Relaxed structures: CdHg4Se5

In CdHg4Se5, a fraction x of the Se atoms was replaced by S. Every composition used one cell of 10 atoms with 5 of these sites, and the atoms and the lattice relaxed.

CdHg4Se5 (I-4), relaxed in BEEF-vdW (VASP):
{"group": "I-4", "cell": {"a": 10.004, "c": 6.327}, "sites": [["Cd", "2b", 0, 0, 0.5], ["Hg", "8g", 0.1001, 0.2992, 0.0002], ["Se", "2c", 0, 0.5, 0.25], ["Se", "8g", 0.0988, 0.8015, 0.7471]]}

CdHg4Se3S2 (P1), relaxed in PBEsol (VASP):
10
Lattice="-4.7695 4.7666 -3.0168 4.7693 -4.7662 -3.0158 -4.7653 -4.7626 3.0165" pbc="T T T"
S 0.951 -1.924 -4.515
Hg -3.844 -1.862 -3.087
Cd 0.033 -0.053 -3.081
Hg 1.839 -3.795 -3.008
S -0.004 -4.737 -1.506
Se -5.733 -2.843 -1.496
Se -1.901 -0.941 -1.523
Hg -0.883 -2.862 0.001
Hg -6.676 -0.952 0.126
Se -2.842 -3.842 1.499

CdHg4Se3S2 (P1), relaxed in BEEF-vdW (VASP):
10
Lattice="-4.913 4.9101 -3.1097 4.9126 -4.9092 -3.1077 -4.9101 -4.9076 3.109" pbc="T T T"
S 0.976 -1.974 -4.646
Hg -3.967 -1.924 -3.183
Cd 0.039 -0.059 -3.177
Hg 1.903 -3.913 -3.099
S -0.005 -4.877 -1.55
Se -1.954 -0.966 -1.581
Se -5.904 -2.939 -1.533
Hg -0.919 -2.939 0.002
Hg -6.878 -0.981 0.131
Se -2.934 -3.963 1.54

CdHg4Se2S3 (C2), relaxed in PBEsol (VASP):
{"group": "C2", "cell": {"a": 13.362, "b": 5.982, "c": 9.447, "beta": 134.98}, "sites": [["Cd", "2a", 0, 0.5212, 0], ["Hg", "4c", 0.0921, 0.9996, 0.7917], ["Hg", "4c", 0.1965, 0.4895, 0.5917], ["S", "2b", 0, 0.2488, 0.5], ["S", "4c", 0.1022, 0.7485, 0.3032], ["Se", "4c", 0.1993, 0.2524, 0.1028]]}

CdHg4Se2S3 (C2), relaxed in BEEF-vdW (VASP):
{"group": "C2", "cell": {"a": 13.755, "b": 6.163, "c": 9.727, "beta": 134.97}, "sites": [["Cd", "2a", 0, 0.4779, 0], ["Hg", "4c", 0.0926, 0.0009, 0.3922], ["Hg", "4c", 0.1963, 0.5104, 0.8006], ["S", "2b", 0, 0.7518, 0.5], ["S", "4c", 0.1019, 0.2525, 0.9019], ["Se", "4c", 0.1987, 0.7463, 0.2947]]}

CdHg4SeS4 (P1), relaxed in PBEsol (VASP):
10
Lattice="-4.6869 4.6865 -2.9651 4.6871 -4.686 -2.9648 -4.6843 -4.6836 2.9655" pbc="T T T"
S 0.906 -1.871 -4.435
Hg 1.844 -3.778 -3.028
Hg -3.709 -1.839 -3.031
Cd 0.036 -0.051 -2.903
S -0.001 -4.657 -1.487
Se -5.611 -2.818 -1.467
S -1.862 -0.952 -1.497
Hg -0.943 -2.807 -0.001
Hg -6.598 -0.892 0.065
S -2.797 -3.751 1.478

CdHg4SeS4 (P1), relaxed in BEEF-vdW (VASP):
10
Lattice="-4.8247 4.8242 -3.0531 4.8249 -4.8229 -3.0513 -4.8191 -4.8184 3.0534" pbc="T T T"
S 0.929 -1.919 -4.558
Hg 1.913 -3.886 -3.122
Hg -3.827 -1.89 -3.12
Cd 0.039 -0.058 -2.986
S 0.003 -4.788 -1.533
Se -5.77 -2.904 -1.5
S -1.908 -0.978 -1.549
Hg -0.974 -2.889 0.003
Hg -6.79 -0.915 0.067
S -2.888 -3.862 1.517

CdHg4S5 (I-4), relaxed in BEEF-vdW (VASP):
{"group": "I-4", "cell": {"a": 9.558, "c": 6.045}, "sites": [["Cd", "2b", 0, 0, 0.5], ["Hg", "8g", 0.1001, 0.2994, 0.9995], ["S", "2c", 0, 0.5, 0.25], ["S", "8g", 0.0988, 0.8019, 0.7471]]}
